Relaxed structures: NiFe

The outermost plane of Fe on both faces of a (110) film of NiFe was replaced by Co, Cu or Ru. The film has 10 atoms in its cell. They relaxed, at the in-plane lattice that an earlier step gave it.

A (110) film of NiFe, about 9 Å thick ({100} on the underlying cubic axes), spin-polarized, relaxed in PBEsol (VASP):
10
Lattice="3.5419 0 0 0 3.5015 0 0 0 19.9939" pbc="T T F"
Fe 1.771 0 6.535
Ni 0 1.751 6.584
Fe 1.771 1.751 8.242
Ni 0 0 8.259
Fe 1.771 0 9.997
Ni 0 1.751 9.997
Ni 0 0 11.735
Fe 1.771 1.751 11.752
Ni 0 1.751 13.41
Fe 1.771 0 13.459

A (110) film of NiFe, about 9 Å thick ({100} on the underlying cubic axes), with Co for the outermost Fe, spin-polarized, relaxed in PBEsol (VASP):
10
Lattice="3.5419 0 0 0 3.5015 0 0 0 20.014" pbc="T T F"
Co 1.771 0 6.601
Ni 0 1.751 6.606
Fe 1.771 1.751 8.221
Ni 0 0 8.262
Fe 1.771 0 10.007
Ni 0 1.751 10.007
Ni 0 0 11.752
Fe 1.771 1.751 11.793
Co 1.771 0 13.413
Ni 0 1.751 13.408

A (110) film of NiFe, about 9 Å thick ({100} on the underlying cubic axes), with Cu for the outermost Fe, spin-polarized, relaxed in PBEsol (VASP):
10
Lattice="3.5419 0 0 0 3.5015 0 0 0 20.014" pbc="T T F"
Cu 1.771 0 6.511
Ni 0 1.751 6.628
Ni 0 0 8.274
Fe 1.771 1.751 8.264
Fe 1.771 0 10.007
Ni 0 1.751 10.007
Ni 0 0 11.74
Fe 1.771 1.751 11.75
Ni 0 1.751 13.386
Cu 1.771 0 13.503

A (110) film of NiFe, about 9 Å thick ({100} on the underlying cubic axes), with Ru for the outermost Fe, spin-polarized, relaxed in PBEsol (VASP):
10
Lattice="3.5419 0 0 0 3.5015 0 0 0 20.014" pbc="T T F"
Ru 1.771 0 6.449
Ni 0 1.751 6.583
Fe 1.771 1.751 8.239
Ni 0 0 8.272
Fe 1.771 0 10.007
Ni 0 1.751 10.007
Ni 0 0 11.742
Fe 1.771 1.751 11.775
Ni 0 1.751 13.431
Ru 1.771 0 13.565
